Relaxed structures: V4Cr5

Films of V4Cr5 with (110) faces were cut to different thicknesses. Each has the bulk's composition, and bare surfaces. The in-plane lattice was held at the bulk's, and all atoms relaxed.

V4Cr5 (I4/mmm), relaxed in PBEsol:
{"group": "I4/mmm", "cell": {"a": 8.625, "c": 2.864}, "sites": [["Cr", "2a", 0, 0, 0], ["Cr", "8h", 0.1658, 0.1658, 0.5], ["V", "8i", 0, 0.3266, 0]]}

V4Cr5 (I4/mmm), relaxed in r2SCAN+rVV10:
{"group": "I4/mmm", "cell": {"a": 8.662, "c": 2.874}, "sites": [["Cr", "2a", 0, 0, 0], ["Cr", "8h", 0.1659, 0.1659, 0.5], ["V", "8i", 0, 0.3258, 0]]}

The (110) surface of V4Cr5 (I4/mmm), 6.1 Å film, relaxed in r2SCAN:
9
Lattice="2.8812 0 0 -1.4406 6.1397 0 0 0 17.0453" pbc="T T F"
V 1.441 1.965 6.536
V 0 4.174 6.536
Cr 0 0 6.601
Cr 1.441 0 8.523
Cr 0 2.053 8.523
Cr 1.441 4.087 8.523
Cr 0 0 10.444
V 1.441 1.965 10.51
V 0 4.174 10.51

The (110) surface of V4Cr5 (I4/mmm), 6.1 Å film, relaxed in PBEsol:
9
Lattice="2.8642 0 0 -1.4321 6.0987 0 0 0 17.0453" pbc="T T F"
V 1.432 1.965 6.545
V 0 4.134 6.545
Cr 0 0 6.619
Cr 1.432 0 8.523
Cr 0 2.044 8.523
Cr 1.432 4.055 8.523
Cr 0 0 10.426
V 1.432 1.965 10.5
V 0 4.134 10.5

The (110) surface of V4Cr5 (I4/mmm), 6.1 Å film, relaxed in r2SCAN+rVV10:
9
Lattice="2.8743 0 0 -1.4372 6.125 0 0 0 17.0453" pbc="T T F"
V 1.437 1.963 6.534
V 0 4.162 6.534
Cr 0 0 6.601
Cr 1.437 0 8.523
Cr 0 2.049 8.523
Cr 1.437 4.076 8.523
Cr 0 0 10.444
V 1.437 1.963 10.511
V 0 4.162 10.511

The (110) surface of V4Cr5 (I4/mmm), 12.2 Å film, relaxed in r2SCAN:
18
Lattice="2.8812 0 0 -1.4406 6.1397 0 0 0 23.144" pbc="T T F"
V 1.441 1.964 6.528
V 0 4.175 6.528
Cr 0 0 6.605
Cr 1.441 0 8.517
Cr 0 2.049 8.489
Cr 1.441 4.091 8.489
V 1.441 2.003 10.51
V 0 4.137 10.51
Cr 0 0 10.55
Cr 1.441 0 12.594
V 0 2.003 12.634
V 1.441 4.137 12.634
Cr 0 0 14.627
Cr 1.441 2.049 14.655
Cr 0 4.091 14.655
Cr 1.441 0 16.539
V 0 1.964 16.616
V 1.441 4.175 16.616

The (110) surface of V4Cr5 (I4/mmm), 12.2 Å film, relaxed in PBEsol:
18
Lattice="2.8642 0 0 -1.4321 6.0987 0 0 0 23.144" pbc="T T F"
Cr 0 0 6.634
V 1.432 1.96 6.553
V 0 4.139 6.553
Cr 1.432 0 8.534
Cr 0 2.035 8.51
Cr 1.432 4.064 8.51
V 1.432 1.994 10.52
V 0 4.105 10.52
Cr 0 0 10.555
Cr 1.432 0 12.589
V 0 1.994 12.624
V 1.432 4.105 12.624
Cr 0 0 14.61
Cr 1.432 2.035 14.634
Cr 0 4.064 14.634
Cr 1.432 0 16.51
V 0 1.96 16.591
V 1.432 4.139 16.591

The (110) surface of V4Cr5 (I4/mmm), 12.2 Å film, relaxed in r2SCAN+rVV10:
18
Lattice="2.8743 0 0 -1.4372 6.125 0 0 0 23.144" pbc="T T F"
V 1.437 1.961 6.532
V 0 4.164 6.532
Cr 0 0 6.61
Cr 1.437 0 8.523
Cr 0 2.044 8.495
Cr 1.437 4.081 8.495
V 1.437 1.999 10.513
V 0 4.126 10.513
Cr 0 0 10.552
Cr 1.437 0 12.592
V 0 1.999 12.631
V 1.437 4.126 12.631
Cr 0 0 14.621
Cr 1.437 2.044 14.649
Cr 0 4.081 14.649
Cr 1.437 0 16.534
V 0 1.961 16.612
V 1.437 4.164 16.612

The (110) surface of V4Cr5 (I4/mmm), 18.3 Å film, relaxed in r2SCAN:
27
Lattice="2.8812 0 0 -1.4406 6.1397 0 0 0 29.2427" pbc="T T F"
V 1.441 1.963 6.502
V 0 4.177 6.502
Cr 0 0 6.577
Cr 1.441 0 8.495
Cr 0 2.048 8.463
Cr 1.441 4.092 8.463
Cr 0 0 10.523
V 1.441 2.004 10.483
V 0 4.136 10.483
Cr 1.441 0 12.58
V 0 2 12.618
V 1.441 4.14 12.618
Cr 0 0 14.621
Cr 1.441 2.039 14.621
Cr 0 4.101 14.621
V 0 2 16.625
V 1.441 4.14 16.625
Cr 1.441 0 16.662
Cr 0 0 18.72
V 1.441 2.004 18.759
V 0 4.136 18.759
Cr 1.441 0 20.748
Cr 0 2.048 20.779
Cr 1.441 4.092 20.779
Cr 0 0 22.666
V 1.441 1.963 22.74
V 0 4.177 22.74

The (110) surface of V4Cr5 (I4/mmm), 18.3 Å film, relaxed in PBEsol:
27
Lattice="2.8642 0 0 -1.4321 6.0987 0 0 0 29.2427" pbc="T T F"
Cr 0 0 6.632
V 1.432 1.96 6.553
V 0 4.139 6.553
Cr 1.432 0 8.534
Cr 0 2.035 8.507
Cr 1.432 4.063 8.507
Cr 0 0 10.55
V 1.432 1.995 10.516
V 0 4.104 10.516
Cr 1.432 0 12.596
V 0 1.992 12.627
V 1.432 4.107 12.627
Cr 0 0 14.621
Cr 1.432 2.025 14.621
Cr 0 4.074 14.621
Cr 1.432 0 16.647
V 0 1.992 16.616
V 1.432 4.107 16.616
Cr 0 0 18.693
V 1.432 1.995 18.727
V 0 4.104 18.727
Cr 1.432 0 20.709
Cr 0 2.035 20.736
Cr 1.432 4.063 20.736
Cr 0 0 22.61
V 1.432 1.96 22.69
V 0 4.139 22.69

The (110) surface of V4Cr5 (I4/mmm), 18.3 Å film, relaxed in r2SCAN+rVV10:
27
Lattice="2.8743 0 0 -1.4372 6.125 0 0 0 29.2427" pbc="T T F"
V 1.437 1.96 6.514
V 0 4.165 6.514
Cr 0 0 6.589
Cr 1.437 0 8.508
Cr 0 2.043 8.478
Cr 1.437 4.082 8.478
Cr 0 0 10.532
V 1.437 2 10.493
V 0 4.125 10.493
Cr 1.437 0 12.585
V 0 1.996 12.622
V 1.437 4.129 12.622
Cr 0 0 14.621
Cr 1.437 2.034 14.621
Cr 0 4.091 14.621
V 0 1.996 16.621
V 1.437 4.129 16.621
Cr 1.437 0 16.658
Cr 0 0 18.711
V 1.437 2 18.749
V 0 4.125 18.749
Cr 1.437 0 20.734
Cr 0 2.043 20.765
Cr 1.437 4.082 20.765
Cr 0 0 22.653
V 1.437 1.96 22.728
V 0 4.165 22.728
